Computed properties of Mo3W3Al8 (Amm2)

Mo3W3Al8 was built from W3Al4 (I4/mmm) by replacing 50% of the W by Mo in an ordered pattern.

How was it computed?
Structure relaxed by r2SCAN in the program VASP. Relaxed separately: PBEsol (VASP) and the machine-learned potential PET-MAD-S 1.6.

Computing times, on virtual CPUs of a shared Intel Xeon server
Method | k-points | One run
r2SCAN (VASP) | 7×7×7 | not given
r2SCAN (GPAW) | 7×7×7 | 11 min on 8 CPUs
PBEsol (VASP) | 7×7×7 | not given
MS-PBEl (VASP) | 7×7×7 | not given
SCAN (VASP) | 7×7×7 | not given
PET-MAD-S 1.6 | n/a | under 1 s on 1 CPU
One run is the wall time to compute the 14-atom cell from scratch, at fixed geometry with those k-points, plus any analysis of its bands, orbitals and charges, which differs between methods.

A machine-learned potential finds that this structure, once disturbed, distorts and gains at least 22 meV per atom. The density of states is a broadened average over interpolated bands, and can be 20% or more from the value at the Fermi level itself.

Where are the atoms?
data_Mo3W3Al8
_symmetry_space_group_name_H-M 'Amm2'
_symmetry_Int_Tables_number 38
_cell_length_a 4.535
_cell_length_b 4.536
_cell_length_c 20.705
_cell_angle_alpha 90
_cell_angle_beta 90
_cell_angle_gamma 90
loop_
_atom_site_label
_atom_site_fract_x
_atom_site_fract_y
_atom_site_fract_z
Al1 0 0 0.1439
Al2 0.5 0 0.6432
Al3 0.5 0 0.3564
Al4 0 0 0.8556
Al5 0 0 0.4306
Al6 0.5 0 0.9306
Al7 0.5 0 0.0695
Al8 0 0 0.5695
Mo1 0 0 0.0003
W1 0.5 0 0.5002
Mo2 0 0 0.2839
Mo3 0.5 0 0.7839
W2 0.5 0 0.2162
W3 0 0 0.7162

What does the calculation predict?
Property | Method and value
Formation energy (eV/atom) | r2SCAN gives −0.129, PBEsol gives −0.107, PET-MAD-S 1.6 gives −0.133
Volume per atom (Å³) | r2SCAN gives 15.21, PBEsol gives 15.11, PET-MAD-S 1.6 gives 15.23
Density of states within 0.4 eV of E_F (states/eV per atom) | r2SCAN gives 0.61, PBEsol gives 0.67

It has no band gap in r2SCAN, and the states at the Fermi level are mainly Mo d and W d. The force field EAM has no result, as it relaxes the crystal to another structure.

What is known of its stability?
At 0 K, PET-MAD-S 1.6 finds it unstable, with imaginary vibration at the zone centre (down to 92i cm⁻¹).